Crystal record: TiGa12 (Im-3)

This crystal was derived from WAl12 (Im-3) by replacing Al by Ga, then replacing W by Ti.

The geometry is from PBEsol (GPAW, 550 eV cutoff) under symmetry constraints. Single-point runs followed with the hybrid HSE06 (VASP). Values from the machine-learned potential PET-OMat-S and BEEF-vdW (VASP) follow a separate relaxation.

Computing times, on virtual CPUs of a shared Intel Xeon server
Method | k-points | One run
PBEsol (GPAW) | 6×6×6 | 90 s on 2 CPUs
BEEF-vdW (VASP) | 6×6×6 | not given
HSE06 (VASP) | 6×6×6 | not given
PET-OMat-S | n/a | under 1 s on 1 CPU
PBEsol+DMFT (w2dynamics) | 6×6×6 | not given
One run is the wall time to compute the 13-atom cell from scratch, at fixed geometry with those k-points, plus any analysis of its bands, orbitals and charges, which differs between methods. HSE06 (VASP) takes its exact exchange from every second k-point along each axis. DMFT's k-points and times are for primitive cells, which can have fewer atoms, and one run covers its bands and all the iterations of its loop.

PBEsol: This metal's shear constants change too much with the k-mesh or smearing to give. HSE06 tends to make a metal's bands too wide and its moments too large, so a GGA is often nearer to measurement. BEEF-vdW is a GGA with nonlocal correlation for dispersion forces, fitted with surface chemistry in mind. The density of states is a broadened average over interpolated bands, and can be 20% or more from the value at the Fermi level itself.

data_TiGa12
_symmetry_space_group_name_H-M 'Im-3'
_symmetry_Int_Tables_number 204
_cell_length_a 7.624
_cell_length_b 7.624
_cell_length_c 7.624
_cell_angle_alpha 90
_cell_angle_beta 90
_cell_angle_gamma 90
loop_
_atom_site_label
_atom_site_fract_x
_atom_site_fract_y
_atom_site_fract_z
Ga1 0 0.3128 0.1858
Ti1 0 0 0

At 0 K, PBEsol finds no imaginary vibration at the zone centre.

Property | Method and value
Formation energy (eV/atom) | PBEsol gives −0.127, PET-OMat-S gives −0.080, BEEF-vdW gives −0.072
Volume per atom (Å³) | PBEsol gives 17.05, PET-OMat-S gives 18.04, BEEF-vdW gives 18.25
Bulk modulus (GPa) | PBEsol gives 75, PET-OMat-S gives 56
Density of states within 0.4 eV of E_F (states/eV per atom) | PBEsol gives 0.47, HSE06 gives 0.38, BEEF-vdW gives 0.50
Highest phonon at Γ (cm⁻¹) | PBEsol gives 230, PET-OMat-S gives 203

It has no band gap in PBEsol, and the states at the Fermi level are mainly Ga p and Ti d. It has none in HSE06 either. Dynamical mean-field theory (PBEsol+DMFT in w2dynamics; U = 3.7 eV and J = 0.57 eV on Ti d) describes the paramagnet at 600 K. Such results depend on U and J. The paramagnet is a Fermi liquid. It has a mass enhancement of 1.1 and no large unscreened d moment.